Relaxed structures: Ga2AlAsSb2

Films of Ga2AlAsSb2 with (100) faces were cut to different thicknesses. Each has the bulk's composition, and bare surfaces. Indices refer to the conventional cell of the ordered crystal (Imm2). On the tetragonal axes of the simpler crystal in which Al and Ga aren't told apart, (100) is of the type {100}. The in-plane lattice was held at the bulk's, and all atoms relaxed.

The (100) surface of Ga2AlAsSb2 (Imm2), 4.3 Å film, relaxed in r2SCAN (VASP):
12
Lattice="4.2471 0 0 0 17.9114 0 0 0 15.1439" pbc="T T F"
Sb 0 4.199 5.753
Sb 0 16.056 6.449
As 0 10.386 6.587
Al 2.124 3.165 6.916
Ga 2.124 9.332 7.349
Ga 0 6.118 7.508
Ga 2.124 15.074 7.636
Ga 0 0.376 7.794
Al 0 12.12 8.228
As 2.124 1.43 8.557
Sb 2.124 7.1 8.695
Sb 2.124 13.155 9.391

The (100) surface of Ga2AlAsSb2 (Imm2), 6.4 Å film, relaxed in r2SCAN (VASP):
18
Lattice="4.2471 0 0 0 17.9114 0 0 0 17.2878" pbc="T T F"
Sb 0 4.39 6.206
Sb 0 16.58 6.209
As 0 10.477 6.414
Ga 2.124 15.215 6.904
Al 2.124 3.049 6.97
Ga 2.124 9.286 6.955
As 2.124 1.264 8.644
Ga 0 5.594 8.644
Sb 2.124 7.222 8.644
Al 0 11.585 8.644
Sb 2.124 13.217 8.644
Ga 0 17.757 8.644
Al 2.124 3.049 10.318
Ga 2.124 9.286 10.333
Ga 2.124 15.215 10.384
As 0 10.477 10.873
Sb 0 4.39 11.082
Sb 0 16.58 11.079
